Trigonal ScNb2AsS4 from first principles

This crystal was derived from InNb2AsS4 (P-3m1; itself made from TaSnS2 by substitution) by replacing In by Sc.

Method
Structure relaxed by PBE in the program GPAW. Relaxed separately: the machine-learned potential PET-OMat-S.

Computing times, on virtual CPUs of a shared server
Method | k-points | One run
PBE (GPAW) | 13×13×2 | 3.6 min on 2 CPUs
LAK (VASP) | 13×13×2 | not given
PET-OMat-S | n/a | under 1 s on 1 CPU
One run is the wall time to compute the 8-atom cell from scratch, at fixed geometry with those k-points, plus any analysis of its bands, orbitals and charges, which differs between methods.

A machine-learned potential finds that this structure, once disturbed, distorts and gains at least 242 meV per atom. The density of states is a broadened average over interpolated bands, and can be 20% or more from the value at the Fermi level itself. In a related crystal, the density of states at E_F still moved on a denser k-mesh. The formation energy's elemental references include the S8 molecule.

Structure
data_ScNb2AsS4
_symmetry_space_group_name_H-M 'P-3m1'
_symmetry_Int_Tables_number 164
_cell_length_a 3.326
_cell_length_b 3.326
_cell_length_c 16.505
_cell_angle_alpha 90
_cell_angle_beta 90
_cell_angle_gamma 120
loop_
_atom_site_label
_atom_site_fract_x
_atom_site_fract_y
_atom_site_fract_z
S1 0 0 0.3439
S2 0 0 0.1541
As1 0 0 0.5
Nb1 0.3333 0.6667 0.2496
Sc1 0 0 0

Properties
Property | PBE | PET-OMat-S
Formation energy (eV/atom) | −0.861 | −0.808
Volume per atom (Å³) | 19.77 | 20.00
Density of states at E_F (states/eV per atom) | 0.26 | n/a

It has no band gap in PBE, and the states at the Fermi level are mainly Sc d, Nb d and As p.

Stability
At 0 K, PET-OMat-S finds it unstable, with imaginary vibration at the zone centre (down to 72i cm⁻¹).